Relaxed structures: PtIn2

In PtIn2, one Pt atom in 8 was replaced by Mn or Sn. All runs used one cell of 24 atoms, in which the atoms and the lattice relaxed.

PtIn2 (Fm-3m), relaxed in OFR2 (VASP):
{"group": "Fm-3m", "cell": {"a": 6.374}, "sites": [["In", "8c", 0.25, 0.25, 0.25], ["Pt", "4a", 0, 0, 0]]}

Mn substituting for Pt in PtIn2 (Fm-3m), 1 in 8, spin-polarized, relaxed in r2SCAN (our DFT code):
{"group": "Fm-3m", "cell": {"a": 12.839}, "sites": [["In", "32f", 0.125, 0.125, 0.375], ["In", "32f", 0.1258, 0.1258, 0.1258], ["Mn", "4a", 0, 0, 0], ["Pt", "4b", 0, 0, 0.5], ["Pt", "24d", 0, 0.25, 0.25]]}

Mn substituting for Pt in PtIn2 (Fm-3m), 1 in 8, spin-polarized, relaxed in PBEsol (our DFT code):
{"group": "Fm-3m", "cell": {"a": 12.744}, "sites": [["In", "32f", 0.124, 0.124, 0.124], ["In", "32f", 0.1254, 0.1254, 0.3746], ["Mn", "4a", 0, 0, 0], ["Pt", "4b", 0, 0, 0.5], ["Pt", "24d", 0, 0.25, 0.25]]}

Mn substituting for Pt in PtIn2 (Fm-3m), 1 in 8, spin-polarized, relaxed in OFR2 (VASP):
{"group": "Fm-3m", "cell": {"a": 12.757}, "sites": [["In", "32f", 0.1247, 0.1247, 0.1247], ["In", "32f", 0.1253, 0.1253, 0.3747], ["Mn", "4a", 0, 0, 0], ["Pt", "4b", 0, 0, 0.5], ["Pt", "24d", 0, 0.25, 0.25]]}

Sn substituting for Pt in PtIn2 (Fm-3m), 1 in 8, relaxed in r2SCAN (our DFT code):
{"group": "Fm-3m", "cell": {"a": 12.944}, "sites": [["In", "32f", 0.1232, 0.1232, 0.3768], ["In", "32f", 0.1329, 0.1329, 0.1329], ["Pt", "4b", 0, 0, 0.5], ["Pt", "24d", 0, 0.25, 0.25], ["Sn", "4a", 0, 0, 0]]}

Sn substituting for Pt in PtIn2 (Fm-3m), 1 in 8, relaxed in PBEsol (our DFT code):
{"group": "Fm-3m", "cell": {"a": 12.881}, "sites": [["In", "32f", 0.1233, 0.1233, 0.3767], ["In", "32f", 0.1329, 0.1329, 0.1329], ["Pt", "4b", 0, 0, 0.5], ["Pt", "24d", 0, 0.25, 0.25], ["Sn", "4a", 0, 0, 0]]}

Sn substituting for Pt in PtIn2 (Fm-3m), 1 in 8, relaxed in OFR2 (VASP):
{"group": "Fm-3m", "cell": {"a": 12.884}, "sites": [["In", "32f", 0.1232, 0.1232, 0.3768], ["In", "32f", 0.1328, 0.1328, 0.1328], ["Pt", "4b", 0, 0, 0.5], ["Pt", "24d", 0, 0.25, 0.25], ["Sn", "4a", 0, 0, 0]]}

Sn substituting for Pt in PtIn2 (Fm-3m), 1 in 8, relaxed in HSE06 (our DFT code):
{"group": "Fm-3m", "cell": {"a": 12.944}, "sites": [["In", "32f", 0.1231, 0.1231, 0.3769], ["In", "32f", 0.133, 0.133, 0.133], ["Pt", "4b", 0, 0, 0.5], ["Pt", "24d", 0, 0.25, 0.25], ["Sn", "4a", 0, 0, 0]]}
